Relaxed structures: NiO

In NiO, one Ni atom in 26 was replaced by V or Nb. All runs used one cell of 52 atoms, in which the atoms and the lattice relaxed.

V substituting for Ni in NiO (R-3m), 1 in 26, spin-polarized, relaxed in PBEsol:
{"group": "R-3", "cell": {"a": 10.547, "c": 14.236}, "sites": [["Ni", "3b", 0, 0, 0.5], ["Ni", "18f", 0.0255, 0.5895, 0.6667], ["Ni", "18f", 0.0265, 0.5905, 0.166], ["Ni", "18f", 0.0511, 0.1796, 0.3338], ["Ni", "18f", 0.0516, 0.1803, 0.8312], ["O", "6c", 0, 0, 0.2524], ["O", "18f", 0.0247, 0.5895, 0.4156], ["O", "18f", 0.0254, 0.5898, 0.9173], ["O", "18f", 0.0498, 0.1743, 0.084], ["O", "18f", 0.0511, 0.18, 0.5827], ["V", "3a", 0, 0, 0]]}

V substituting for Ni in NiO (R-3m), 1 in 26, spin-polarized, relaxed in r2SCAN:
{"group": "R-3", "cell": {"a": 10.636, "c": 14.435}, "sites": [["Ni", "3b", 0, 0, 0.5], ["Ni", "18f", 0.0256, 0.5896, 0.6667], ["Ni", "18f", 0.0265, 0.5905, 0.1661], ["Ni", "18f", 0.0512, 0.1795, 0.3335], ["Ni", "18f", 0.0514, 0.1801, 0.8321], ["O", "6c", 0, 0, 0.251], ["O", "18f", 0.0248, 0.5893, 0.416], ["O", "18f", 0.0254, 0.5897, 0.9172], ["O", "18f", 0.0511, 0.1795, 0.5832], ["O", "18f", 0.0516, 0.181, 0.0858], ["V", "3a", 0, 0, 0]]}

V substituting for Ni in NiO (R-3m), 1 in 26, spin-polarized, relaxed in HSE06:
{"group": "R-3", "cell": {"a": 10.669, "c": 14.469}, "sites": [["Ni", "3b", 0, 0, 0.5], ["Ni", "18f", 0.0251, 0.5896, 0.6667], ["Ni", "18f", 0.0264, 0.5904, 0.1663], ["Ni", "18f", 0.0511, 0.1795, 0.3333], ["Ni", "18f", 0.0513, 0.1799, 0.8326], ["O", "6c", 0, 0, 0.25], ["O", "18f", 0.025, 0.5893, 0.4165], ["O", "18f", 0.0255, 0.5895, 0.917], ["O", "18f", 0.051, 0.1791, 0.5834], ["O", "18f", 0.0522, 0.1826, 0.0852], ["V", "3a", 0, 0, 0]]}

Nb substituting for Ni in NiO (R-3m), 1 in 26, spin-polarized, relaxed in PBEsol:
{"group": "R-3", "cell": {"a": 10.59, "c": 14.291}, "sites": [["Nb", "3a", 0, 0, 0], ["Ni", "3b", 0, 0, 0.5], ["Ni", "18f", 0.0219, 0.5885, 0.6668], ["Ni", "18f", 0.0289, 0.5926, 0.1649], ["Ni", "18f", 0.0511, 0.1792, 0.3336], ["Ni", "18f", 0.0517, 0.1819, 0.83], ["O", "6c", 0, 0, 0.25], ["O", "18f", 0.0234, 0.589, 0.4158], ["O", "18f", 0.0245, 0.588, 0.9171], ["O", "18f", 0.0506, 0.1773, 0.0832], ["O", "18f", 0.052, 0.1785, 0.5831]]}
